Relaxed structures: Sc5SbTe4

One point defect at a time was put into Sc5SbTe4: Sc vacancy (next to 2 Sb and 4 Te); Te vacancy; C interstitial. The perfect cell has 30 atoms. Its lattice was held, and the atoms relaxed.

A neutral Sc vacancy (next to 2 Sb and 4 Te) in Sc5SbTe4 (I4/m), 30-atom cell, relaxed in r2SCAN:
{"group": "I4/m", "cell": {"a": 9.313, "c": 17.653}, "sites": [["Sb", "2b", 0, 0, 0.5], ["Sb", "4e", 0, 0, 0.1652], ["Sc", "4e", 0, 0, 0.3346], ["Sc", "8h", 0.0995, 0.7049, 0.5], ["Sc", "16i", 0.0985, 0.7111, 0.1653], ["Te", "8h", 0.0981, 0.7004, 0], ["Te", "16i", 0.0966, 0.6979, 0.3328]]}

A neutral Sc vacancy (next to 2 Sb and 4 Te) in Sc5SbTe4 (I4/m), 30-atom cell, relaxed in PBEsol:
{"group": "I4/m", "cell": {"a": 9.18, "c": 17.413}, "sites": [["Sb", "2b", 0, 0, 0.5], ["Sb", "4e", 0, 0, 0.1624], ["Sc", "4e", 0, 0, 0.3334], ["Sc", "8h", 0.0966, 0.7026, 0.5], ["Sc", "16i", 0.0994, 0.7088, 0.1656], ["Te", "8h", 0.0974, 0.7062, 0], ["Te", "16i", 0.0967, 0.698, 0.3329]]}

A neutral Te vacancy in Sc5SbTe4 (I4/m), 30-atom cell, relaxed in r2SCAN:
29
Lattice="0 9.3127 0 9.3127 0 0 -4.6564 -4.6564 -8.8263" pbc="T T T"
Sc 1.9 -3.743 -7.224
Te -0.82 -2.835 -5.877
Sc 5.624 -1.963 -5.916
Te 2.786 -0.998 -5.878
Sc 0.014 0.042 -5.913
Te -2.81 0.915 -5.879
Sc 3.718 1.914 -5.921
Te 0.92 2.903 -5.88
Sc -1.998 3.764 -5.912
Sb 4.53 4.692 -5.88
Sc 2.659 -0.892 -2.914
Sb -0.126 0.036 -2.947
Te 3.837 1.821 -2.949
Sc 0.968 2.693 -2.911
Te 7.442 3.658 -2.948
Sc 4.671 4.699 -2.913
Te 1.846 5.572 -2.947
Sc -0.939 6.57 -2.905
Te 5.576 7.559 -2.946
Sc 6.557 0.913 -1.603
Sc 3.812 1.917 0
Te 0.989 2.801 0
Sc 7.422 3.659 0
Sb 4.696 4.698 0
Sc 1.965 5.571 0
Te 8.42 6.439 0
Sc 5.609 7.458 0
Te 2.768 8.402 0
Sc 9.251 9.303 0

A neutral Te vacancy in Sc5SbTe4 (I4/m), 30-atom cell, relaxed in PBEsol:
29
Lattice="0 9.1797 0 9.1797 0 0 -4.5899 -4.5899 -8.7064" pbc="T T T"
Sc 1.865 -3.68 -7.087
Sc 3.644 1.856 -5.851
Te -0.784 -2.791 -5.787
Sc 5.563 -1.93 -5.846
Te 2.748 -1.012 -5.789
Sc 0.025 0.053 -5.839
Te -2.77 0.903 -5.763
Te 0.904 2.885 -5.79
Sc -1.967 3.717 -5.844
Sb 4.446 4.623 -5.791
Sc 2.623 -0.873 -2.862
Sb -0.144 0.033 -2.916
Te 3.806 1.799 -2.919
Sc 0.973 2.659 -2.86
Te 7.338 3.578 -2.918
Sc 4.615 4.643 -2.867
Te 1.82 5.493 -2.943
Sc -0.946 6.446 -2.856
Te 5.494 7.475 -2.917
Sc 6.454 0.91 -1.619
Sc 3.727 1.878 0
Te 0.97 2.757 0
Sc 7.343 3.627 0
Sb 4.633 4.621 0
Sc 1.923 5.496 0
Te 8.297 6.358 0
Sc 5.525 7.345 0
Te 2.729 8.282 0
Sc 9.129 9.168 0

A neutral C interstitial in Sc5SbTe4 (I4/m), 30-atom cell, relaxed in r2SCAN:
31
Lattice="0 9.3127 0 9.3127 0 0 -4.6564 -4.6564 -8.8263" pbc="T T T"
Sc 2.71 -0.871 -8.823
Sc 1.009 2.637 -8.798
Te -3.737 -1.708 -8.702
Te -1.695 3.731 -8.702
Sc 0.017 -0.001 -6.178
Te -0.911 -2.817 -5.952
Sb 4.611 4.637 -5.995
Te 2.801 -0.924 -5.85
Te -2.828 0.903 -5.932
Sc 3.715 1.913 -5.928
Sc 1.909 5.572 -5.906
Sc 5.594 -2.008 -5.795
Te 0.879 2.792 -5.829
Sc -2.001 3.777 -5.789
Sb -0.414 -0.244 -3.333
Sc 4.722 4.692 -3.056
Sc 6.359 0.932 -2.972
Te 3.719 1.963 -3.014
Te 1.774 5.552 -2.966
Sc -1.185 6.352 -3.016
Te 7.462 3.593 -2.915
Te 5.384 7.494 -2.908
Sc 2.462 -0.787 -2.818
Sc 0.87 2.401 -2.784
C 1.094 0.512 -1.984
Sc 0.127 0.077 -0.21
Sb 4.657 4.638 -0.165
Sc 3.734 1.939 -0.071
Te 8.466 6.547 -0.067
Te 6.541 0.89 -0.022
Sc 2.001 5.662 -0.029

A neutral C interstitial in Sc5SbTe4 (I4/m), 30-atom cell, relaxed in PBEsol:
31
Lattice="0 9.1797 0 9.1797 0 0 -4.5899 -4.5899 -8.7064" pbc="T T T"
Sc 2.676 -0.867 -8.684
Te -3.703 -1.683 -8.559
Sc 1.007 2.595 -8.65
Te -1.676 3.662 -8.577
Sc 0.033 0 -6.108
Te -0.899 -2.766 -5.884
Sc 3.644 1.858 -5.874
Sb 4.54 4.565 -5.95
Te 2.769 -0.925 -5.755
Te -2.777 0.885 -5.838
Sc 1.865 5.497 -5.825
Sc 5.521 -1.968 -5.689
Te 0.855 2.756 -5.731
Sc -1.961 3.722 -5.704
Sb -0.374 -0.217 -3.276
Sc 4.661 4.628 -3.051
Te 3.668 1.945 -3.008
Sc -1.162 6.273 -2.975
Sc 6.269 0.914 -2.914
Te 7.353 3.545 -2.864
Te 1.748 5.454 -2.927
Sc 2.46 -0.791 -2.784
Te 5.305 7.389 -2.84
Sc 0.864 2.42 -2.746
C 1.153 0.549 -1.93
Sc 0.093 0.073 -0.232
Sb 4.577 4.552 -0.189
Sc 3.62 1.876 -0.113
Te 8.35 6.448 -0.076
Te 6.416 0.876 -0.013
Sc 1.953 5.583 -0.026
